Relaxed structures: CuSe

The crystal structure of CuSe was changed from Cmcm to zinc blende, NiAs type or P4/nmm. The composition was held, and the atoms and the lattice relaxed within each structure's symmetry.

CuSe (Cmcm), relaxed in PBE+D3(BJ) (Quantum ESPRESSO):
{"group": "Cmcm", "cell": {"a": 3.87, "b": 7.04, "c": 16.861}, "sites": [["Cu", "4c", 0, 0.4429, 0.75], ["Cu", "8f", 0, 0.3497, 0.1124], ["Se", "4c", 0, 0.2331, 0.25], ["Se", "8f", 0, 0.0195, 0.0711]]}

CuSe (F-43m), relaxed in PBE+D3(BJ) (Quantum ESPRESSO):
{"group": "F-43m", "cell": {"a": 5.414}, "sites": [["Cu", "4a", 0, 0, 0], ["Se", "4d", 0.25, 0.25, 0.75]]}

CuSe (P63/mmc), relaxed in PBE+D3(BJ) (Quantum ESPRESSO):
{"group": "P6_3/mmc", "cell": {"a": 3.809, "c": 5.206}, "sites": [["Cu", "2a", 0, 0, 0], ["Se", "2c", "1/3", "2/3", 0.25]]}

CuSe (P4/nmm), relaxed in PBE+D3(BJ) (Quantum ESPRESSO):
{"group": "P4/nmm", "origin": 2, "cell": {"a": 3.698, "c": 5.214}, "sites": [["Cu", "2a", 0.25, 0.75, 0], ["Se", "2c", 0.25, 0.25, 0.3003]]}
